Computed properties of CsGaSe2 (C2)

The starting structure is a calculated one from the Alexandria database (agm003066123).

The geometry is from r2SCAN (our DFT code, 500 eV cutoff) under symmetry constraints. Single-point runs followed with the hybrid HSE06 (our DFT code). Values from PBEsol (our DFT code) follow a separate relaxation.

Computing times, on virtual CPUs of a shared AMD EPYC server
Method | k-points | One run
r2SCAN (our DFT code) | 4×4×4 | 81 s on 1 CPU
PBEsol (our DFT code) | 4×4×4 | 64 s on 1 CPU
r2SCAN+D3(BJ)-ATM (our DFT code) | 4×4×4 | 69 s on 1 CPU
TASK (VASP) | 4×4×4 | not given
DD-PBE0 (VASP) | 2×2×3 | not given
HSE06 (our DFT code) | 2×2×3 | 67 s on 1 CPU
HSE06+BSE (VASP) | 4×4×4 | not given
One run is the wall time to compute the 8-atom cell from scratch, at fixed geometry with those k-points, plus any analysis of its bands, orbitals and charges, which differs between methods. One run of DD-PBE0 (VASP) leaves out the run for its permittivity. The time of a method with +BSE in its name includes its semilocal bands and screening, but not the run whose gap it borrows.

data_CsGaSe2
_symmetry_space_group_name_H-M 'C2'
_symmetry_Int_Tables_number 5
_cell_length_a 13.092
_cell_length_b 7.636
_cell_length_c 6.284
_cell_angle_alpha 90
_cell_angle_beta 93.72
_cell_angle_gamma 90
loop_
_atom_site_label
_atom_site_fract_x
_atom_site_fract_y
_atom_site_fract_z
Ga1 0 0.6162 0
Ga2 0 0.6154 0.5
Se1 0.4046 0.2948 0.2375
Se2 0.1059 0.4587 0.2643
Cs1 0.184 0.9886 0.2694

At 0 K, r2SCAN finds a vibration that is very soft or unstable. Rev-vdW-DF2 in the program VASP and local-orbital LDA in the program SIESTA relax the crystal into a higher symmetry, or very nearly so.

Property | r2SCAN | HSE06 | PBEsol
Band gap (eV) | 2.97 | 3.42 | 2.44
Formation energy (eV/atom) | −1.141 | n/a | −0.953
Volume per atom (Å³) | 39.18 | n/a | 37.78
Bulk modulus (GPa) | n/a | n/a | 12
Harmonic-mean electron mass (m_e) | 0.319 | n/a | 0.295
Harmonic-mean hole mass (m_e) | n/a | n/a | 1.14

In r2SCAN the gap is nearly direct; the valence edge is mainly Se p. TASK in the program VASP disagrees on the harmonic-mean electron mass, giving 1.343 m_e. The hybrid DD-PBE0 in the program VASP disagrees on the band gap, giving 4.30 eV. Excitons were added by the Bethe-Salpeter equation (HSE06+BSE, in VASP), on r2SCAN bands moved rigidly to the gap of HSE06. In tests, such excitons' binding energies lay 10 to 90% above those of published calculations. The ions are held still. In a polar crystal their screening weakens the real binding, at times severalfold if it is well under 1 eV. In HSE06+BSE, the lowest direct exciton's binding energy is 1.10 eV. The binding energy counts from the smallest direct gap, and that exciton is dark or weak.

A sample of this composition has been made, with a cell that fits C2/c (Friedrich et al., 2018).